Relaxed structures from a DFT study of ZnO (P63mc) with B on 6.25% of the Zn sites (2.6×10²¹ cm⁻³); periodic array of neutral dopants, at the undoped r2SCAN lattice

They can include metastable forms, forms that only their symmetry keeps from distorting, and reference structures, such as a clean host or a free molecule. Many lattices were held, and may come from another functional.

A doped cell (Zn15BO16), relaxed in r2SCAN on the undoped crystal's lattice:
{"group": "P3m1", "cell": {"a": 6.471, "c": 10.423}, "sites": [["B", "1c", "2/3", "1/3", 0.0036], ["O", "1b", "1/3", "2/3", 0.4452], ["O", "1b", "1/3", "2/3", 0.9355], ["O", "1c", "2/3", "1/3", 0.1501], ["O", "1c", "2/3", "1/3", 0.687], ["O", "3d", 0.163, 0.326, 0.6954], ["O", "3d", 0.1679, 0.3358, 0.1872], ["O", "3d", 0.3351, 0.1676, 0.4322], ["O", "3d", 0.4063, 0.2032, 0.9551], ["Zn", "1b", "1/3", "2/3", 0.2554], ["Zn", "1b", "1/3", "2/3", 0.7441], ["Zn", "1c", "2/3", "1/3", 0.4984], ["Zn", "3d", 0.1639, 0.3277, 0.5015], ["Zn", "3d", 0.1689, 0.3379, 0.9992], ["Zn", "3d", 0.3373, 0.1687, 0.2417], ["Zn", "3d", 0.342, 0.171, 0.7591]]}
